Relaxed structures: WIr2Co

The crystal structure of WIr2Co was changed from Amm2 to I4/mmm or Ama2. The composition was held, and the atoms and the lattice relaxed within each structure's symmetry.

WIr2Co (Amm2), spin-polarized, relaxed in BEEF-vdW (VASP):
{"group": "Amm2", "cell": {"a": 4.328, "b": 5.485, "c": 9.421}, "sites": [["Co", "4d", 0, 0.2478, 0.7491], ["Ir", "2a", 0, 0, 0.4999], ["Ir", "2b", 0.5, 0, 0.1673], ["Ir", "4e", 0.5, 0.2498, 0.4105], ["W", "2a", 0, 0, 0.9996], ["W", "2b", 0.5, 0, 0.6699]]}

WIr2Co (Amm2), spin-polarized, relaxed in HSE12s (our DFT code) (doubtful):
{"group": "Amm2", "cell": {"a": 4.35, "b": 5.484, "c": 9.404}, "sites": [["Co", "4d", 0, 0.2391, 0.2532], ["Ir", "2a", 0, 0, 0.5129], ["Ir", "2b", 0.5, 0, 0.1612], ["Ir", "4e", 0.5, 0.2424, 0.9065], ["W", "2a", 0, 0, 0.0023], ["W", "2b", 0.5, 0, 0.66]]}

WIr2Co (I4/mmm), spin-polarized, relaxed in HSE06 (our DFT code):
{"group": "I4/mmm", "cell": {"a": 3.876, "c": 7.403}, "sites": [["Co", "2b", 0, 0, 0.5], ["Ir", "4d", 0, 0.5, 0.25], ["W", "2a", 0, 0, 0]]}

WIr2Co (Ama2), spin-polarized, relaxed in r2SCAN (our DFT code):
{"group": "Ama2", "cell": {"a": 4.329, "b": 9.394, "c": 5.383}, "sites": [["Co", "4b", 0.25, 0.4193, 0.262], ["Ir", "4b", 0.25, 0.1648, 0.5164], ["Ir", "4b", 0.25, 0.4194, 0.7582], ["W", "4b", 0.25, 0.1652, 0.0004]]}

WIr2Co (Ama2), spin-polarized, relaxed in BEEF-vdW (VASP) (doubtful):
{"group": "Ama2", "cell": {"a": 4.354, "b": 9.447, "c": 5.436}, "sites": [["Co", "4b", 0.25, 0.4194, 0.262], ["Ir", "4b", 0.25, 0.1642, 0.5165], ["Ir", "4b", 0.25, 0.4186, 0.7586], ["W", "4b", 0.25, 0.1646, 0.9999]]}

WIr2Co (Ama2), spin-polarized, relaxed in HSE06 (our DFT code) (doubtful):
{"group": "Ama2", "cell": {"a": 4.335, "b": 9.441, "c": 5.374}, "sites": [["Co", "4b", 0.25, 0.4196, 0.2617], ["Ir", "4b", 0.25, 0.1653, 0.5157], ["Ir", "4b", 0.25, 0.4204, 0.7563], ["W", "4b", 0.25, 0.1683, 0.0033]]}

WIr2Co (Ama2), spin-polarized, relaxed in HSE12s (our DFT code) (doubtful):
{"group": "Ama2", "cell": {"a": 4.364, "b": 9.484, "c": 5.373}, "sites": [["Co", "4b", 0.25, 0.4186, 0.2591], ["Ir", "4b", 0.25, 0.1655, 0.5165], ["Ir", "4b", 0.25, 0.4207, 0.7554], ["W", "4b", 0.25, 0.1717, 0.0059]]}
